Relaxed structures: Pd6SnSb2

One point defect at a time was put into Pd6SnSb2: Pd vacancy (12-fold site); Sb-on-Pd antisite (12-fold site). The perfect cell has 27 atoms. Its lattice was held, and the atoms relaxed.

Pd6SnSb2 (P-62m), relaxed in PBEsol:
{"group": "P-62m", "cell": {"a": 7.445, "c": 3.139}, "sites": [["Pd", "3f", 0, 0.3694, 0], ["Pd", "3g", 0, 0.7028, 0.5], ["Sb", "2d", "1/3", "2/3", 0.5], ["Sn", "1a", 0, 0, 0]]}

A neutral Pd vacancy (12-fold site) in Pd6SnSb2 (P-62m), 27-atom cell, relaxed in r2SCAN:
{"group": "Amm2", "cell": {"a": 9.594, "b": 12.939, "c": 7.471}, "sites": [["Pd", "2a", 0, 0, 0.3705], ["Pd", "4c", 0.1643, 0, 0.7054], ["Pd", "4c", 0.3353, 0, 0.3714], ["Pd", "4d", 0, 0.1865, 0.815], ["Pd", "4e", 0.5, 0.1484, 0.1478], ["Pd", "8f", 0.1702, 0.1467, 0.146], ["Pd", "8f", 0.3371, 0.1848, 0.8144], ["Sb", "4e", 0.5, 0.1605, 0.5072], ["Sb", "8f", 0.1692, 0.1662, 0.5004], ["Sn", "2a", 0, 0, 0.0029], ["Sn", "4c", 0.3385, 0, 0.9919]]}

A neutral Pd vacancy (12-fold site) in Pd6SnSb2 (P-62m), 27-atom cell, relaxed in PBEsol:
{"group": "Amm2", "cell": {"a": 9.418, "b": 12.895, "c": 7.445}, "sites": [["Pd", "2a", 0, 0, 0.3685], ["Pd", "4c", 0.1642, 0, 0.7021], ["Pd", "4c", 0.335, 0, 0.3688], ["Pd", "4d", 0, 0.1857, 0.8152], ["Pd", "4e", 0.5, 0.1498, 0.1493], ["Pd", "8f", 0.1696, 0.1477, 0.147], ["Pd", "8f", 0.3362, 0.1847, 0.816], ["Sb", "4e", 0.5, 0.1588, 0.5092], ["Sb", "8f", 0.1687, 0.1664, 0.5], ["Sn", "2a", 0, 0, 0.0017], ["Sn", "4c", 0.3382, 0, 0.9913]]}

A neutral Sb-on-Pd antisite (12-fold site) in Pd6SnSb2 (P-62m), 27-atom cell, relaxed in r2SCAN:
{"group": "Amm2", "cell": {"a": 9.594, "b": 12.939, "c": 7.471}, "sites": [["Pd", "2a", 0, 0, 0.3694], ["Pd", "4c", 0.1608, 0, 0.7079], ["Pd", "4c", 0.3291, 0, 0.3777], ["Pd", "4d", 0, 0.1852, 0.8172], ["Pd", "4e", 0.5, 0.1351, 0.1495], ["Pd", "8f", 0.1627, 0.1516, 0.149], ["Pd", "8f", 0.3263, 0.1799, 0.813], ["Sb", "2b", 0.5, 0, 0.6819], ["Sb", "4e", 0.5, 0.1912, 0.4825], ["Sb", "8f", 0.1633, 0.1643, 0.5001], ["Sn", "2a", 0, 0, 0.0043], ["Sn", "4c", 0.3189, 0, 0.0132]]}

A neutral Sb-on-Pd antisite (12-fold site) in Pd6SnSb2 (P-62m), 27-atom cell, relaxed in PBEsol:
{"group": "Amm2", "cell": {"a": 9.418, "b": 12.895, "c": 7.445}, "sites": [["Pd", "2a", 0, 0, 0.3685], ["Pd", "4c", 0.1618, 0, 0.7059], ["Pd", "4c", 0.3322, 0, 0.3767], ["Pd", "4d", 0, 0.1844, 0.8182], ["Pd", "4e", 0.5, 0.1377, 0.1475], ["Pd", "8f", 0.1637, 0.1526, 0.1504], ["Pd", "8f", 0.3287, 0.1788, 0.8124], ["Sb", "2b", 0.5, 0, 0.6859], ["Sb", "4e", 0.5, 0.1888, 0.4814], ["Sb", "8f", 0.1643, 0.1644, 0.5003], ["Sn", "2a", 0, 0, 0.0045], ["Sn", "4c", 0.3188, 0, 0.0145]]}
